Relaxed structures: AsAl3B2N6

In AsAl3B2N6, every As atom was replaced by Sc or In. Each began in the structure of AsAl3B2N6, and the atoms and the lattice relaxed within its symmetry.

ScAl3B2N6 (P3m1), unstable to distortion according to a learned potential, relaxed in rev-vdW-DF2 (VASP):
{"group": "P3m1", "cell": {"a": 2.994, "c": 14.887}, "sites": [["Al", "1a", 0, 0, 0.5007], ["Al", "1b", "1/3", "2/3", 0.6732], ["Al", "1c", "2/3", "1/3", 0.3285], ["B", "1b", "1/3", "2/3", 0.166], ["B", "1c", "2/3", "1/3", 0.821], ["N", "1a", 0, 0, 0.3747], ["N", "1a", 0, 0, 0.8561], ["N", "1b", "1/3", "2/3", 0.0644], ["N", "1b", "1/3", "2/3", 0.5472], ["N", "1c", "2/3", "1/3", 0.2015], ["N", "1c", "2/3", "1/3", 0.7185], ["Sc", "1a", 0, 0, 0.9985]]}

InAl3B2N6 (P3m1), unstable to distortion according to a learned potential, relaxed in rev-vdW-DF2 (VASP):
{"group": "P3m1", "cell": {"a": 3.014, "c": 14.969}, "sites": [["Al", "1a", 0, 0, 0.5], ["Al", "1b", "1/3", "2/3", 0.6714], ["Al", "1c", "2/3", "1/3", 0.3287], ["B", "1b", "1/3", "2/3", 0.1679], ["B", "1c", "2/3", "1/3", 0.8186], ["In", "1a", 0, 0, 0.9974], ["N", "1a", 0, 0, 0.3757], ["N", "1a", 0, 0, 0.853], ["N", "1b", "1/3", "2/3", 0.0692], ["N", "1b", "1/3", "2/3", 0.5471], ["N", "1c", "2/3", "1/3", 0.2034], ["N", "1c", "2/3", "1/3", 0.7176]]}
